Relaxed structures: WPt5Pd2

In WPt5Pd2, every Pt atom was replaced by Co, Ir or Au. Each began in the structure of WPt5Pd2, and the atoms and the lattice relaxed within its symmetry.

WPt5Pd2 (Fmmm), relaxed in PBEsol (Quantum ESPRESSO):
{"group": "Fmmm", "cell": {"a": 5.542, "b": 7.774, "c": 11.018}, "sites": [["Pd", "8i", 0, 0, 0.2459], ["Pt", "4b", 0, 0, 0.5], ["Pt", "16j", 0.25, 0.25, 0.1235], ["W", "4a", 0, 0, 0]]}

WIr5Pd2 (Fmmm), held on the lattice of WPt5Pd2, relaxed in PBEsol (Quantum ESPRESSO):
{"group": "Fmmm", "cell": {"a": 5.542, "b": 7.774, "c": 11.018}, "sites": [["Ir", "4b", 0, 0, 0.5], ["Ir", "16j", 0.25, 0.25, 0.1215], ["Pd", "8i", 0, 0, 0.2507], ["W", "4a", 0, 0, 0]]}
